Computed properties of SrBi2S4 (Cmcm)

The starting structure is a calculated one from the Alexandria database (agm003447878).

HSE06: hybrid DFT (our DFT code), gave the structure
r2SCAN: meta-GGA DFT (our DFT code), relaxed for itself
DD-r2SCANH+SOC: dielectric-dependent hybrid DFT (our DFT code), at the HSE06 geometry
PET-OMat-S: machine-learned potential, relaxed for itself

Computing times, on virtual CPUs of a shared AMD EPYC server
Method | k-points | One run
HSE06 (our DFT code) | 7×7×2 | 60 s on 6 CPUs
r2SCAN (our DFT code) | 7×7×2 | 95 s on 1 CPU
r2SCAN+D4 (our DFT code) | 7×7×2 | 46 s on 1 CPU
TASK (GPAW) | 7×7×2 | not given
DD-r2SCANH+SOC (our DFT code) | 4×4×1 | 1.9 min on 6 CPUs
PET-OMat-S | n/a | under 1 s on 1 CPU
One run is the wall time to compute the 14-atom cell from scratch, at fixed geometry with those k-points, plus any analysis of its bands, orbitals and charges, which differs between methods. One run of DD-r2SCANH+SOC (our DFT code) leaves out the run for its permittivity.

The formation energy's elemental references include the S8 molecule. DD-r2SCANH is a dielectric-dependent global hybrid on r2SCAN, whose share of exact exchange is 1/ε∞. By the cell's electronic permittivity in r2SCAN, 1/ε∞ is 10.2%.

data_SrBi2S4
_symmetry_space_group_name_H-M 'Cmcm'
_symmetry_Int_Tables_number 63
_cell_length_a 4.025
_cell_length_b 13.322
_cell_length_c 13.67
_cell_angle_alpha 90
_cell_angle_beta 90
_cell_angle_gamma 90
loop_
_atom_site_label
_atom_site_fract_x
_atom_site_fract_y
_atom_site_fract_z
S1 0 0 0
S2 0 0.5448 0.25
S3 0 0.2707 0.1172
Sr1 0 0.1138 0.75
Bi1 0 0.6336 0.0719

Sr has 6 S at 2.92 to 3.12 Å; Bi has 6 S at 2.71 to 2.88 Å.

At 0 K, PBEsol in our DFT code finds it unstable, with imaginary vibration at the zone centre (down to 49i cm⁻¹).

Property | Method and value
Band gap (eV) | HSE06 gives 1.58, r2SCAN gives 1.31, DD-r2SCANH+SOC gives 0.91
Formation energy (eV/atom) | HSE06 gives −0.914, r2SCAN gives −1.026, PET-OMat-S gives −0.858
Volume per atom (Å³) | HSE06 gives 26.18, r2SCAN gives 26.36, PET-OMat-S gives 26.80
Bulk modulus (GPa) | PET-OMat-S gives 54
Harmonic-mean electron mass (m_e) | r2SCAN gives 0.251
Shear modulus (GPa) | PET-OMat-S gives 23
Debye temperature from elasticity (K) | PET-OMat-S gives 224
Highest TO phonon at Γ (cm⁻¹) | PET-OMat-S gives 280

In HSE06 the gap is direct.